Relaxed structures: ZrTiTe6

In ZrTiTe6, every Te atom was replaced by S or Se. Each began in the structure of ZrTiTe6, and the atoms and the lattice relaxed within its symmetry.

ZrTiTe6 (P-1), relaxed in HSE06+D3(BJ):
{"group": "P-1", "cell": {"a": 6.841, "b": 6.868, "c": 10.407, "alpha": 94.92, "beta": 108.11, "gamma": 113.47}, "sites": [["Te", "2i", 0.0396, 0.7791, 0.5541], ["Te", "2i", 0.0864, 0.4908, 0.8436], ["Te", "2i", 0.1599, 0.2397, 0.1673], ["Te", "2i", 0.3259, 0.2471, 0.8365], ["Te", "2i", 0.3961, 0.9938, 0.1535], ["Te", "2i", 0.4701, 0.7397, 0.4456], ["Ti", "2i", 0.1433, 0.9354, 0.3292], ["Zr", "2i", 0.3558, 0.5644, 0.6703]]}

ZrTiS6 (P-1), relaxed in rVV10:
{"group": "P-1", "cell": {"a": 6.225, "b": 6.247, "c": 9.636, "alpha": 97.12, "beta": 107.42, "gamma": 110.23}, "sites": [["S", "2i", 0.037, 0.7822, 0.5522], ["S", "2i", 0.0829, 0.4699, 0.8287], ["S", "2i", 0.1874, 0.2122, 0.176], ["S", "2i", 0.2892, 0.2693, 0.8289], ["S", "2i", 0.3885, 0.0087, 0.1673], ["S", "2i", 0.4737, 0.741, 0.4477], ["Ti", "2i", 0.1575, 0.9386, 0.3461], ["Zr", "2i", 0.3432, 0.5619, 0.6552]]}

ZrTiS6 (P-1), relaxed in HSE06+D3(BJ):
{"group": "P-1", "cell": {"a": 6.042, "b": 6.069, "c": 9.346, "alpha": 97.02, "beta": 107.83, "gamma": 109.81}, "sites": [["S", "2i", 0.0373, 0.7837, 0.5533], ["S", "2i", 0.0857, 0.4697, 0.8324], ["S", "2i", 0.1816, 0.214, 0.1736], ["S", "2i", 0.2931, 0.2656, 0.8314], ["S", "2i", 0.3841, 0.0072, 0.1639], ["S", "2i", 0.472, 0.7421, 0.4465], ["Ti", "2i", 0.1554, 0.9386, 0.3442], ["Zr", "2i", 0.3452, 0.5618, 0.657]]}

ZrTiSe6 (P-1), relaxed in rVV10:
{"group": "P-1", "cell": {"a": 6.573, "b": 6.602, "c": 10.143, "alpha": 96.52, "beta": 107.33, "gamma": 111.5}, "sites": [["Se", "2i", 0.0374, 0.7806, 0.5522], ["Se", "2i", 0.0804, 0.4781, 0.8315], ["Se", "2i", 0.1797, 0.224, 0.1778], ["Se", "2i", 0.3008, 0.2599, 0.8267], ["Se", "2i", 0.396, 0.004, 0.165], ["Se", "2i", 0.4728, 0.7401, 0.4476], ["Ti", "2i", 0.1545, 0.9372, 0.3418], ["Zr", "2i", 0.3456, 0.5628, 0.6585]]}

ZrTiSe6 (P-1), relaxed in HSE06+D3(BJ):
{"group": "P-1", "cell": {"a": 6.344, "b": 6.376, "c": 9.783, "alpha": 96.24, "beta": 108.04, "gamma": 110.9}, "sites": [["Se", "2i", 0.0379, 0.7821, 0.5534], ["Se", "2i", 0.0868, 0.4764, 0.8372], ["Se", "2i", 0.1723, 0.2268, 0.1747], ["Se", "2i", 0.3068, 0.2553, 0.8303], ["Se", "2i", 0.3883, 0.004, 0.1596], ["Se", "2i", 0.4709, 0.7414, 0.4463], ["Ti", "2i", 0.1521, 0.9383, 0.3406], ["Zr", "2i", 0.348, 0.5618, 0.66]]}

ZrTiSe6 (P-1), held on the lattice of ZrTiTe6, relaxed in r2SCAN+D3(BJ):
{"group": "P-1", "cell": {"a": 7.012, "b": 7.034, "c": 10.807, "alpha": 95.13, "beta": 107.58, "gamma": 113.43}, "sites": [["Se", "2i", 0.0522, 0.7707, 0.5465], ["Se", "2i", 0.068, 0.4713, 0.8007], ["Se", "2i", 0.217, 0.2181, 0.2167], ["Se", "2i", 0.2479, 0.2583, 0.7871], ["Se", "2i", 0.413, 0.0237, 0.197], ["Se", "2i", 0.4802, 0.7464, 0.4515], ["Ti", "2i", 0.1886, 0.9205, 0.36], ["Zr", "2i", 0.3214, 0.565, 0.6372]]}

ZrTiSe6 (P-1), held on the lattice of ZrTiTe6, relaxed in rVV10:
{"group": "P-1", "cell": {"a": 7.147, "b": 7.162, "c": 10.911, "alpha": 95.75, "beta": 106.72, "gamma": 114.11}, "sites": [["Se", "2i", 0.0527, 0.7715, 0.5479], ["Se", "2i", 0.064, 0.4764, 0.8017], ["Se", "2i", 0.2215, 0.2145, 0.2174], ["Se", "2i", 0.2438, 0.2624, 0.7864], ["Se", "2i", 0.4169, 0.0188, 0.1956], ["Se", "2i", 0.4795, 0.7455, 0.4505], ["Ti", "2i", 0.1908, 0.9177, 0.3596], ["Zr", "2i", 0.3189, 0.5681, 0.6377]]}

ZrTiSe6 (P-1), held on the lattice of ZrTiTe6, relaxed in HSE06+D3(BJ):
{"group": "P-1", "cell": {"a": 6.84, "b": 6.868, "c": 10.405, "alpha": 94.91, "beta": 108.1, "gamma": 113.47}, "sites": [["Se", "2i", 0.0491, 0.7757, 0.5504], ["Se", "2i", 0.0751, 0.4686, 0.8098], ["Se", "2i", 0.2019, 0.2213, 0.2027], ["Se", "2i", 0.2665, 0.2573, 0.8019], ["Se", "2i", 0.4019, 0.0214, 0.187], ["Se", "2i", 0.4776, 0.7445, 0.4484], ["Ti", "2i", 0.1749, 0.9287, 0.3543], ["Zr", "2i", 0.3304, 0.5608, 0.6425]]}
